Monoclinic Hf2GePtS8 from first principles

This crystal was modelled from Hf2SnPtS8 (C2/m; itself made from SnS2 by substitution) by replacing Sn by Ge.

How was it computed?
Structure relaxed by HSE06 in our DFT code. Relaxed separately: r2SCAN (our DFT code) and the machine-learned potential MACE-MPA-0.

Computing times, on virtual CPUs of a shared AMD EPYC server
Method | k-points | One run
HSE06 (our DFT code) | 4×4×4 | 1.8 min on 2 CPUs
HSE06 (VASP) | 2×2×2 | not given
r2SCAN (our DFT code) | 4×4×4 | 59 s on 1 CPU
GLLB-SC (GPAW) | 4×4×4 | not given
mTASK (VASP) | 4×4×4 | not given
LC-ωPBE (VASP) | 3×3×2 | not given
MACE-MPA-0 | n/a | under 1 s on 1 CPU
One run is the wall time to compute the 12-atom cell from scratch, at fixed geometry with those k-points, plus any analysis of its bands, orbitals and charges, which differs between methods. Semilocal runs correct the energies, forces and stresses of HSE06 (VASP) for a coarse k-mesh, and a single run's time leaves them out.

A machine-learned potential finds that this structure, once disturbed, distorts and gains at least 7 meV per atom. Spin-orbit coupling is left out of the properties listed below, though the crystal holds Pt. The formation energy's elemental references include the S8 molecule.

What does the calculation predict?
Method | Band gap (eV) | Formation energy (eV/atom) | Volume per atom (Å³) | Bulk modulus (GPa)
HSE06 | 1.34 | −0.980 | 21.55 | n/a
r2SCAN | 0.70 | −1.030 | 21.52 | n/a
MACE-MPA-0 | n/a | −0.867 | 21.88 | 49

In HSE06 the gap is nearly direct; the valence edge is mainly S p; the conduction edge is mainly Pt d and S p. LC-ωPBE typically makes a semiconductor's gap 4.5 eV too wide. The hybrid LC-ωPBE in the program VASP disagrees on the band gap, giving 5.94 eV. PBEsol in our DFT code disagrees on the band gap, giving 0.35 eV.

What is known of its stability?
At 0 K, PBEsol in our DFT code finds it unstable, with imaginary vibration at the zone centre (down to 90i cm⁻¹).

Where are the atoms?
The crystal is monoclinic (C2/m). Its primitive cell in POSCAR format:
Hf2GePtS8
1.0
6.1026 -3.6379 0.0859
6.1026 3.6379 0.0859
-3.9849 0 5.7687
S Ge Hf Pt
8 1 2 1
Direct
0.2828 0.7253 0.256
0.7253 0.2828 0.256
0.261 0.261 0.756
0.2479 0.2479 0.2449
0.7172 0.2747 0.744
0.2747 0.7172 0.744
0.739 0.739 0.244
0.7521 0.7521 0.7551
0.5 0.5 0.5
0.5 0 0
0 0.5 0
0.5 0.5 0